La2PbZrO6 (R32)

This crystal was built from Sc2PbZrO6 (R32; itself made from LaAlO3 by substitution) by replacing Sc by La.

The geometry is from PBEsol (VASP, 520 eV cutoff) under symmetry constraints. Single-point runs followed with LAK (VASP). Values from the machine-learned potential MACE-MPA-0 follow a separate relaxation.

Computing times, on virtual CPUs of a shared server
Method | k-points | One run
PBEsol (VASP) | 5×5×5 | 3.9 min on 1 CPU
LAK (VASP) | 5×5×5 | 8.5 min on 1 CPU
MACE-MPA-0 | n/a | under 1 s on 1 CPU
One run is the wall time to compute the 10-atom cell from scratch, at fixed geometry with those k-points, plus any analysis of its bands, orbitals and charges, which differs between methods.

A machine-learned potential finds that this structure, once disturbed, distorts and gains at least 228 meV per atom. Spin-orbit coupling is left out of the properties listed below, though the crystal holds Pb.

The crystal is trigonal (R32). Its primitive cell in extended XYZ format, in Å:
10
Lattice="3.0953 1.7871 5.1242 -3.0953 1.7871 5.1242 0 -3.5742 5.1242" pbc="T T T"
O 1.91 -0.265 5.124
O -1.185 -1.522 5.124
O -0.725 1.787 5.124
O 0.974 1.688 7.686
O -1.949 0 7.686
O 0.974 -1.688 7.686
La 0 0 11.528
La 0 0 3.845
Zr 0 0 7.686
Pb 0 0 0

La has 6 O at 2.31 to 2.48 Å; Zr has 3 O at 1.95 Å; Pb has 3 O at 2.37 Å.

Property | Method and value
Band gap (eV) | PBEsol gives 1.77, LAK gives 2.11
Formation energy (eV/atom) | PBEsol gives −2.727, MACE-MPA-0 gives −2.814
Volume per atom (Å³) | PBEsol gives 17.01, MACE-MPA-0 gives 17.35
Harmonic-mean electron mass (m_e) | PBEsol gives 1.748
Harmonic-mean hole mass (m_e) | PBEsol gives 2.09

In PBEsol the gap is direct; the valence edge is mainly O p.

At 0 K, MACE-MPA-0 finds it unstable, with imaginary vibration at the zone centre (down to 248i cm⁻¹).